Relaxed structures: BiAlO3

In BiAlO3, every O atom was replaced by S or Se. Each began in the structure of BiAlO3, and the atoms and the lattice relaxed within its symmetry.

BiAlO3 (R3c), relaxed in PBE+D3(BJ) (CP2K):
{"group": "R3c", "cell": {"a": 5.395, "c": 13.282}, "sites": [["Al", "6a", 0, 0, 0.2214], ["Bi", "6a", 0, 0, 0.4898], ["O", "18b", 0.1273, 0.3421, 0.2951]]}

BiAlS3 (R3c), relaxed in PBEsol (Quantum ESPRESSO):
{"group": "R3c", "cell": {"a": 6.619, "c": 16.552}, "sites": [["Al", "6a", 0, 0, 0.2813], ["Bi", "6a", 0, 0, 0.4944], ["S", "18b", 0.0127, 0.4173, 0.0426]]}

BiAlS3 (R3c), relaxed in PBE+D3(BJ) (CP2K):
{"group": "R3c", "cell": {"a": 6.65, "c": 16.41}, "sites": [["Al", "6a", 0, 0, 0.2208], ["Bi", "6a", 0, 0, 0.0021], ["S", "18b", 0.0862, 0.346, 0.2912]]}

BiAlSe3 (R3c), relaxed in PBEsol (Quantum ESPRESSO):
{"group": "R3c", "cell": {"a": 6.957, "c": 17.563}, "sites": [["Al", "6a", 0, 0, 0.2823], ["Bi", "6a", 0, 0, 0.4913], ["Se", "18b", 0.0127, 0.4094, 0.0433]]}

BiAlSe3 (R3c), relaxed in PBE+D3(BJ) (CP2K):
{"group": "R3c", "cell": {"a": 7.009, "c": 17.508}, "sites": [["Al", "6a", 0, 0, 0.2193], ["Bi", "6a", 0, 0, 0.0065], ["Se", "18b", 0.0772, 0.3462, 0.2902]]}
